Relaxed structures: MgHg4STe4

In MgHg4STe4, every Hg atom was replaced by Zn or Cd. Each began in the structure of MgHg4STe4, and the atoms and the lattice relaxed within its symmetry.

MgHg4STe4 (I-4m2), relaxed in vdW-DF3-opt1 (Quantum ESPRESSO):
{"group": "I-4m2", "cell": {"a": 4.56, "c": 31.647}, "sites": [["Hg", "4e", 0, 0, 0.1037], ["Hg", "4e", 0, 0, 0.2912], ["Mg", "2b", 0, 0, 0.5], ["S", "2c", 0, 0.5, 0.25], ["Te", "4f", 0, 0.5, 0.0503], ["Te", "4f", 0, 0.5, 0.6563]]}

MgHg4STe4 (I-4m2), relaxed in vdW-DF-C09 (SIESTA):
{"group": "I-4m2", "cell": {"a": 4.544, "c": 31.596}, "sites": [["Hg", "4e", 0, 0, 0.104], ["Hg", "4e", 0, 0, 0.2907], ["Mg", "2b", 0, 0, 0.5], ["S", "2c", 0, 0.5, 0.25], ["Te", "4f", 0, 0.5, 0.051], ["Te", "4f", 0, 0.5, 0.6567]]}

MgZn4STe4 (I-4m2), relaxed in vdW-DF3-opt1 (Quantum ESPRESSO):
{"group": "I-4m2", "cell": {"a": 4.252, "c": 30.051}, "sites": [["Mg", "2b", 0, 0, 0.5], ["S", "2c", 0, 0.5, 0.25], ["Te", "4f", 0, 0.5, 0.058], ["Te", "4f", 0, 0.5, 0.6604], ["Zn", "4e", 0, 0, 0.1094], ["Zn", "4e", 0, 0, 0.2887]]}

MgZn4STe4 (I-4m2), relaxed in vdW-DF-C09 (SIESTA):
{"group": "I-4m2", "cell": {"a": 4.29, "c": 30.136}, "sites": [["Mg", "2b", 0, 0, 0.5], ["S", "2c", 0, 0.5, 0.25], ["Te", "4f", 0, 0.5, 0.0578], ["Te", "4f", 0, 0.5, 0.6606], ["Zn", "4e", 0, 0, 0.1092], ["Zn", "4e", 0, 0, 0.2882]]}

MgCd4STe4 (I-4m2), relaxed in vdW-DF3-opt1 (Quantum ESPRESSO):
{"group": "I-4m2", "cell": {"a": 4.525, "c": 31.593}, "sites": [["Cd", "4e", 0, 0, 0.1043], ["Cd", "4e", 0, 0, 0.2904], ["Mg", "2b", 0, 0, 0.5], ["S", "2c", 0, 0.5, 0.25], ["Te", "4f", 0, 0.5, 0.051], ["Te", "4f", 0, 0.5, 0.657]]}

MgCd4STe4 (I-4m2), relaxed in r2SCAN (VASP):
{"group": "I-4m2", "cell": {"a": 4.545, "c": 31.737}, "sites": [["Cd", "4e", 0, 0, 0.1041], ["Cd", "4e", 0, 0, 0.2906], ["Mg", "2b", 0, 0, 0.5], ["S", "2c", 0, 0.5, 0.25], ["Te", "4f", 0, 0.5, 0.0508], ["Te", "4f", 0, 0.5, 0.6568]]}

MgCd4STe4 (I-4m2), relaxed in vdW-DF-C09 (SIESTA):
{"group": "I-4m2", "cell": {"a": 4.523, "c": 31.586}, "sites": [["Cd", "4e", 0, 0, 0.1048], ["Cd", "4e", 0, 0, 0.29], ["Mg", "2b", 0, 0, 0.5], ["S", "2c", 0, 0.5, 0.25], ["Te", "4f", 0, 0.5, 0.0516], ["Te", "4f", 0, 0.5, 0.6574]]}

MgCd4STe4 (I-4m2), held on the lattice of MgHg4STe4, relaxed in PBEsol (VASP):
{"group": "I-4m2", "cell": {"a": 4.532, "c": 31.559}, "sites": [["Cd", "4e", 0, 0, 0.1045], ["Cd", "4e", 0, 0, 0.2905], ["Mg", "2b", 0, 0, 0.5], ["S", "2c", 0, 0.5, 0.25], ["Te", "4f", 0, 0.5, 0.0516], ["Te", "4f", 0, 0.5, 0.6571]]}

MgCd4STe4 (I-4m2), held on the lattice of MgHg4STe4, relaxed in vdW-DF3-opt1 (Quantum ESPRESSO):
{"group": "I-4m2", "cell": {"a": 4.56, "c": 31.645}, "sites": [["Cd", "4e", 0, 0, 0.1043], ["Cd", "4e", 0, 0, 0.2904], ["Mg", "2b", 0, 0, 0.5], ["S", "2c", 0, 0.5, 0.25], ["Te", "4f", 0, 0.5, 0.0511], ["Te", "4f", 0, 0.5, 0.657]]}

MgCd4STe4 (I-4m2), held on the lattice of MgHg4STe4, relaxed in vdW-DF-C09 (SIESTA):
{"group": "I-4m2", "cell": {"a": 4.543, "c": 31.599}, "sites": [["Cd", "4e", 0, 0, 0.1049], ["Cd", "4e", 0, 0, 0.29], ["Mg", "2b", 0, 0, 0.5], ["S", "2c", 0, 0.5, 0.25], ["Te", "4f", 0, 0.5, 0.0518], ["Te", "4f", 0, 0.5, 0.6575]]}
